Relaxed structures: Cs2CuAuCl2Br4

One point defect at a time was put into Cs2CuAuCl2Br4: Br vacancy; Cs vacancy. The perfect cell has 30 atoms. Its lattice was held, and the atoms relaxed.

Cs2CuAuCl2Br4 (I4/mmm), relaxed in r2SCAN:
{"group": "I4/mmm", "cell": {"a": 7.582, "c": 11.001}, "sites": [["Au", "2b", 0, 0, 0.5], ["Br", "8h", 0.2325, 0.2325, 0.5], ["Cl", "4e", 0, 0, 0.196], ["Cs", "4d", 0, 0.5, 0.25], ["Cu", "2a", 0, 0, 0]]}

A neutral Br vacancy in Cs2CuAuCl2Br4 (I4/mmm), 30-atom cell, spin-polarized, relaxed in r2SCAN:
{"group": "Fmm2", "cell": {"a": 10.723, "b": 33.003, "c": 10.723}, "sites": [["Au", "4a", 0, 0, 0.4941], ["Au", "8c", 0, 0.1666, 0.9985], ["Br", "4a", 0, 0, 0.7644], ["Br", "8c", 0, 0.1664, 0.7658], ["Br", "8c", 0, 0.1666, 0.2311], ["Br", "8d", 0.2248, 0, 0.484], ["Br", "16e", 0.2326, 0.1664, 0.9983], ["Cl", "8c", 0, 0.0639, 0.0352], ["Cl", "8c", 0, 0.1016, 0.4969], ["Cl", "8c", 0, 0.2322, 0.4978], ["Cs", "8b", 0.25, 0.25, 0.2481], ["Cs", "16e", 0.2438, 0.0833, 0.7473], ["Cu", "4a", 0, 0, 0.9878], ["Cu", "8c", 0, 0.1669, 0.4958]]}

A neutral Br vacancy in Cs2CuAuCl2Br4 (I4/mmm), 30-atom cell, spin-polarized, relaxed in PBEsol:
{"group": "Fmm2", "cell": {"a": 10.546, "b": 32.511, "c": 10.546}, "sites": [["Au", "4a", 0, 0, 0.5023], ["Au", "8c", 0, 0.1664, 0.9974], ["Br", "4a", 0, 0, 0.7635], ["Br", "8c", 0, 0.1664, 0.7619], ["Br", "8c", 0, 0.1665, 0.2326], ["Br", "8d", 0.2277, 0, 0.4857], ["Br", "16e", 0.2352, 0.1664, 0.9972], ["Cl", "8c", 0, 0.0647, 0.0362], ["Cl", "8c", 0, 0.1005, 0.496], ["Cl", "8c", 0, 0.2325, 0.497], ["Cs", "8b", 0.25, 0.25, 0.2471], ["Cs", "16e", 0.2441, 0.0834, 0.7473], ["Cu", "4a", 0, 0, 0.9928], ["Cu", "8c", 0, 0.1665, 0.4954]]}

A neutral Cs vacancy in Cs2CuAuCl2Br4 (I4/mmm), 30-atom cell, spin-polarized, relaxed in r2SCAN:
{"group": "I-4m2", "cell": {"a": 7.582, "c": 33.003}, "sites": [["Au", "2c", 0, 0.5, 0.25], ["Au", "4f", 0, 0.5, 0.5831], ["Br", "8h", 0.2323, 0.2677, 0.25], ["Br", "16j", 0.2317, 0.2679, 0.5837], ["Cl", "4f", 0, 0.5, 0.019], ["Cl", "4f", 0, 0.5, 0.1487], ["Cl", "4f", 0, 0.5, 0.6849], ["Cs", "2b", 0, 0, 0.5], ["Cs", "4e", 0, 0, 0.1646], ["Cs", "4e", 0, 0, 0.3347], ["Cu", "2d", 0, 0.5, 0.75], ["Cu", "4f", 0, 0.5, 0.0833]]}

A neutral Cs vacancy in Cs2CuAuCl2Br4 (I4/mmm), 30-atom cell, spin-polarized, relaxed in PBEsol (doubtful):
{"group": "I-4m2", "cell": {"a": 7.457, "c": 32.511}, "sites": [["Au", "2b", 0, 0, 0.5], ["Au", "4e", 0, 0, 0.168], ["Br", "8g", 0.2352, 0.2352, 0.5], ["Br", "16j", 0.234, 0.2365, 0.8333], ["Cl", "4e", 0, 0, 0.0658], ["Cl", "4e", 0, 0, 0.2675], ["Cl", "4e", 0, 0, 0.3988], ["Cs", "2d", 0, 0.5, 0.75], ["Cs", "4f", 0, 0.5, 0.0862], ["Cs", "4f", 0, 0.5, 0.5852], ["Cu", "2a", 0, 0, 0], ["Cu", "4e", 0, 0, 0.3327]]}
